Computed properties of MgPbSe2 (P4/mmm)

The starting structure is that of PbSe (Fm-3m), with 1/2 of the Pb replaced by Mg in one ordered arrangement.

r2SCAN: meta-GGA DFT (our DFT code), gave the structure
PBEsol: plane-wave DFT (VASP), relaxed for itself
SevenNet-0: machine-learned potential, relaxed for itself
BEEF-vdW: plane-wave DFT (VASP), relaxed for itself

Computing times, on virtual CPUs of a shared AMD EPYC server
Method | k-points | One run
r2SCAN (our DFT code) | 9×9×6 | 41 s on 1 CPU
r2SCAN (GPAW) | 9×9×6 | not given
PBEsol (VASP) | 9×9×6 | not given
BEEF-vdW (VASP) | 9×9×6 | not given
SCAN (VASP) | 9×9×6 | not given
HSE06 (VASP) | 8×8×6 | not given
HSE12s (VASP) | 5×5×3 | not given
SevenNet-0 | n/a | under 1 s on 1 CPU
One run is the wall time to compute the 4-atom cell from scratch, at fixed geometry with those k-points, plus any analysis of its bands, orbitals and charges, which differs between methods. HSE06 (VASP) takes its exact exchange from every second k-point along each axis.

A machine-learned potential finds that this structure, once disturbed, distorts and gains at least 31 meV per atom. BEEF-vdW is a GGA with nonlocal correlation for dispersion forces, fitted with surface chemistry in mind.

The crystal is tetragonal (P4/mmm). Its primitive cell in extended XYZ format, in Å:
4
Lattice="4.1741 0 0 0 4.1741 0 0 0 5.8964" pbc="T T T"
Mg 0 0 0
Se 0 0 2.948
Se 2.087 2.087 0
Pb 2.087 2.087 2.948

Mg has 6 Se at 2.95 Å; Pb has 6 Se at 2.95 Å.

Formation energy (eV/atom): r2SCAN gives −0.929, PBEsol gives −0.781, SevenNet-0 gives −0.790, BEEF-vdW gives −0.781
Volume per atom (Å³): r2SCAN gives 25.68, PBEsol gives 25.00, SevenNet-0 gives 26.00, BEEF-vdW gives 26.76
Bulk modulus (GPa): PBEsol gives 57, SevenNet-0 gives 59, BEEF-vdW gives 48
Shear modulus (GPa): PBEsol gives 33, SevenNet-0 gives 29, BEEF-vdW gives 30
Debye temperature from elasticity (K): PBEsol gives 254, SevenNet-0 gives 243, BEEF-vdW gives 245
Highest TO phonon at Γ (cm⁻¹): PBEsol gives 135, SevenNet-0 gives 132, BEEF-vdW gives 128

It has no band gap in r2SCAN. It has none in HSE06 either. r2SCAN+SOC in our DFT code has no result, as its electronic state failed the program's own checks.

At 0 K, PBEsol finds no imaginary vibration at the zone centre, though BEEF-vdW finds it unstable, with imaginary vibration at the zone centre (down to 88i cm⁻¹).